Relaxed structures: ScN

Films of ScN with (001) faces were cut to different thicknesses. Each has the bulk's composition, and bare surfaces. The in-plane lattice was held at the bulk's, and all atoms relaxed.

The (001) surface of ScN (Fm-3m), 13.6 Å film, relaxed in PBE (GPAW):
12
Lattice="3.1863 0 0 0 3.1863 0 0 0 24.2942" pbc="T T F"
N 0 0 6.562
Sc 1.593 1.593 6.575
Sc 0 0 8.765
N 1.593 1.593 8.756
N 0 0 11.023
Sc 1.593 1.593 11.021
Sc 0 0 13.273
N 1.593 1.593 13.272
N 0 0 15.538
Sc 1.593 1.593 15.53
Sc 0 0 17.719
N 1.593 1.593 17.732
